Relaxed structures: Au2GeS3

In Au2GeS3, every Ge atom was replaced by Si or Sn. Each began in the structure of Au2GeS3, and the atoms and the lattice relaxed within its symmetry.

Au2GeS3 (Cc), relaxed in vdW-DF3-opt1 (Quantum ESPRESSO):
{"group": "Cc", "cell": {"a": 6.723, "b": 12.022, "c": 6.654, "beta": 104.76}, "sites": [["Au", "4a", 0.4319, 0.2012, 0.9501], ["Au", "4a", 0.463, 0.418, 0.5452], ["Ge", "4a", 0.0705, 0.4115, 0.0291], ["S", "4a", 0.3805, 0.2327, 0.5897], ["S", "4a", 0.4082, 0.3948, 0.1151], ["S", "4a", 0.4184, 0.0542, 0.1756]]}

Au2GeS3 (Cc), relaxed in HISS+SOC (our DFT code):
{"group": "Cc", "cell": {"a": 7.029, "b": 12.043, "c": 6.639, "beta": 100.4}, "sites": [["Au", "4a", 0.0575, 0.2996, 0.5392], ["Au", "4a", 0.0601, 0.0887, 0.9607], ["Ge", "4a", 0.4282, 0.0857, 0.4752], ["S", "4a", 0.0635, 0.446, 0.3131], ["S", "4a", 0.1017, 0.274, 0.8966], ["S", "4a", 0.1166, 0.0986, 0.4103]]}

Au2GeS3 (Cc), relaxed in vdW-DF-C09 (SIESTA):
{"group": "Cc", "cell": {"a": 6.697, "b": 11.996, "c": 6.708, "beta": 108.72}, "sites": [["Au", "4a", 0.0187, 0.0761, 0.9295], ["Au", "4a", 0.084, 0.3023, 0.5709], ["Ge", "4a", 0.4256, 0.0937, 0.4668], ["S", "4a", 0.0757, 0.114, 0.3636], ["S", "4a", 0.0863, 0.4475, 0.3329], ["S", "4a", 0.1374, 0.2624, 0.9314]]}

Au2SiS3 (Cc), relaxed in PBEsol (our DFT code):
{"group": "Cc", "cell": {"a": 6.342, "b": 12.435, "c": 6.345, "beta": 92.84}, "sites": [["Au", "4a", 0.0394, 0.2967, 0.4791], ["Au", "4a", 0.0785, 0.1625, 0.1197], ["S", "4a", 0.0851, 0.449, 0.2628], ["S", "4a", 0.0942, 0.2853, 0.8499], ["S", "4a", 0.0997, 0.0701, 0.4374], ["Si", "4a", 0.4308, 0.0746, 0.4464]]}

Au2SiS3 (Cc), relaxed in vdW-DF3-opt1 (Quantum ESPRESSO):
{"group": "Cc", "cell": {"a": 6.222, "b": 12.539, "c": 6.355, "beta": 92.88}, "sites": [["Au", "4a", 0.0508, 0.3011, 0.4782], ["Au", "4a", 0.0634, 0.1599, 0.1213], ["S", "4a", 0.0913, 0.2831, 0.8512], ["S", "4a", 0.0939, 0.0674, 0.4412], ["S", "4a", 0.0961, 0.4517, 0.2584], ["Si", "4a", 0.432, 0.0744, 0.4449]]}

Au2SiS3 (Cc), relaxed in HISS+SOC (our DFT code):
{"group": "Cc", "cell": {"a": 6.722, "b": 12.961, "c": 6.335, "beta": 92.96}, "sites": [["Au", "4a", 0.4109, 0.3235, 0.3791], ["Au", "4a", 0.4544, 0.1957, 0.0152], ["S", "4a", 0.3831, 0.4185, 0.0731], ["S", "4a", 0.4063, 0.2038, 0.6451], ["S", "4a", 0.4428, 0.049, 0.2368], ["Si", "4a", 0.075, 0.4247, 0.0555]]}

Au2SiS3 (Cc), relaxed in vdW-DF-C09 (SIESTA):
{"group": "Cc", "cell": {"a": 6.008, "b": 12.395, "c": 6.395, "beta": 91.87}, "sites": [["Au", "4a", 0.0437, 0.2981, 0.4705], ["Au", "4a", 0.0552, 0.1495, 0.1198], ["S", "4a", 0.0875, 0.2767, 0.8473], ["S", "4a", 0.0876, 0.0648, 0.4568], ["S", "4a", 0.1147, 0.4526, 0.2542], ["Si", "4a", 0.4389, 0.0743, 0.4466]]}

Au2SnS3 (Cc), relaxed in PBEsol (our DFT code):
{"group": "Cc", "cell": {"a": 7.062, "b": 11.949, "c": 7.004, "beta": 112.26}, "sites": [["Au", "4a", 0.0394, 0.0651, 0.9121], ["Au", "4a", 0.0761, 0.3034, 0.5803], ["S", "4a", 0.0585, 0.1238, 0.3537], ["S", "4a", 0.0999, 0.4423, 0.3578], ["S", "4a", 0.131, 0.2503, 0.9173], ["Sn", "4a", 0.4227, 0.0964, 0.474]]}

Au2SnS3 (Cc), relaxed in vdW-DF3-opt1 (Quantum ESPRESSO):
{"group": "Cc", "cell": {"a": 7.106, "b": 11.946, "c": 7.04, "beta": 113.85}, "sites": [["Au", "4a", 0.0388, 0.0637, 0.9002], ["Au", "4a", 0.0896, 0.3092, 0.5925], ["S", "4a", 0.0482, 0.1276, 0.3462], ["S", "4a", 0.099, 0.4459, 0.3583], ["S", "4a", 0.1361, 0.2499, 0.926], ["Sn", "4a", 0.4159, 0.0988, 0.472]]}

Au2SnS3 (Cc), relaxed in HSE06 (our DFT code):
{"group": "Cc", "cell": {"a": 7.595, "b": 12.373, "c": 7.03, "beta": 104.59}, "sites": [["Au", "4a", 0.0586, 0.3178, 0.5728], ["Au", "4a", 0.0697, 0.081, 0.9206], ["S", "4a", 0.0699, 0.4434, 0.332], ["S", "4a", 0.1005, 0.104, 0.3944], ["S", "4a", 0.1095, 0.2649, 0.8995], ["Sn", "4a", 0.4195, 0.092, 0.4758]]}

Au2SnS3 (Cc), relaxed in HISS+SOC (our DFT code):
{"group": "Cc", "cell": {"a": 7.414, "b": 12.278, "c": 6.975, "beta": 105.45}, "sites": [["Au", "4a", 0.0612, 0.3137, 0.5703], ["Au", "4a", 0.0638, 0.0793, 0.9225], ["S", "4a", 0.0724, 0.4432, 0.3342], ["S", "4a", 0.0969, 0.1059, 0.3916], ["S", "4a", 0.1107, 0.263, 0.9003], ["Sn", "4a", 0.4226, 0.0925, 0.4762]]}

Au2SnS3 (Cc), relaxed in vdW-DF-C09 (SIESTA):
{"group": "Cc", "cell": {"a": 7.053, "b": 11.849, "c": 7.05, "beta": 115.32}, "sites": [["Au", "4a", 0.0275, 0.0595, 0.8929], ["Au", "4a", 0.1011, 0.3057, 0.6023], ["S", "4a", 0.0271, 0.1353, 0.3263], ["S", "4a", 0.1038, 0.4482, 0.361], ["S", "4a", 0.1564, 0.2442, 0.9439], ["Sn", "4a", 0.4117, 0.1048, 0.4688]]}

Au2SiS3 (Cc), held on the lattice of Au2GeS3, relaxed in PBEsol (our DFT code):
{"group": "Cc", "cell": {"a": 6.742, "b": 11.946, "c": 6.668, "beta": 105.33}, "sites": [["Au", "4a", 0.4313, 0.4091, 0.522], ["Au", "4a", 0.4522, 0.2006, 0.9627], ["S", "4a", 0.3918, 0.402, 0.1018], ["S", "4a", 0.3975, 0.2215, 0.5995], ["S", "4a", 0.4299, 0.0532, 0.1874], ["Si", "4a", 0.0697, 0.4184, 0.0313]]}

Au2SiS3 (Cc), held on the lattice of Au2GeS3, relaxed in vdW-DF3-opt1 (Quantum ESPRESSO):
{"group": "Cc", "cell": {"a": 6.727, "b": 12.018, "c": 6.656, "beta": 104.88}, "sites": [["Au", "4a", 0.4417, 0.4102, 0.5341], ["Au", "4a", 0.442, 0.1959, 0.9561], ["S", "4a", 0.3928, 0.2218, 0.593], ["S", "4a", 0.3951, 0.4001, 0.1012], ["S", "4a", 0.4283, 0.0508, 0.1888], ["Si", "4a", 0.0726, 0.4172, 0.0315]]}

Au2SiS3 (Cc), held on the lattice of Au2GeS3, relaxed in HSE06 (our DFT code):
{"group": "Cc", "cell": {"a": 7.203, "b": 12.136, "c": 6.695, "beta": 99.38}, "sites": [["Au", "4a", 0.0427, 0.3144, 0.5437], ["Au", "4a", 0.0808, 0.0963, 0.9632], ["S", "4a", 0.0552, 0.4497, 0.2979], ["S", "4a", 0.088, 0.2833, 0.8946], ["S", "4a", 0.1352, 0.0922, 0.4248], ["Si", "4a", 0.4257, 0.08, 0.471]]}

Au2SiS3 (Cc), held on the lattice of Au2GeS3, relaxed in HISS+SOC (our DFT code):
{"group": "Cc", "cell": {"a": 7.039, "b": 12.05, "c": 6.638, "beta": 100.26}, "sites": [["Au", "4a", 0.0492, 0.3067, 0.5386], ["Au", "4a", 0.073, 0.0952, 0.9663], ["S", "4a", 0.0564, 0.449, 0.3015], ["S", "4a", 0.0897, 0.2821, 0.8952], ["S", "4a", 0.131, 0.0933, 0.4215], ["Si", "4a", 0.4283, 0.0806, 0.472]]}

Au2SiS3 (Cc), held on the lattice of Au2GeS3, relaxed in vdW-DF-C09 (SIESTA):
{"group": "Cc", "cell": {"a": 6.678, "b": 12.012, "c": 6.693, "beta": 107.89}, "sites": [["Au", "4a", 0.0481, 0.0865, 0.9537], ["Au", "4a", 0.062, 0.3024, 0.5527], ["S", "4a", 0.0757, 0.4496, 0.3178], ["S", "4a", 0.0952, 0.1044, 0.3823], ["S", "4a", 0.1197, 0.2783, 0.9219], ["Si", "4a", 0.4268, 0.0837, 0.4667]]}
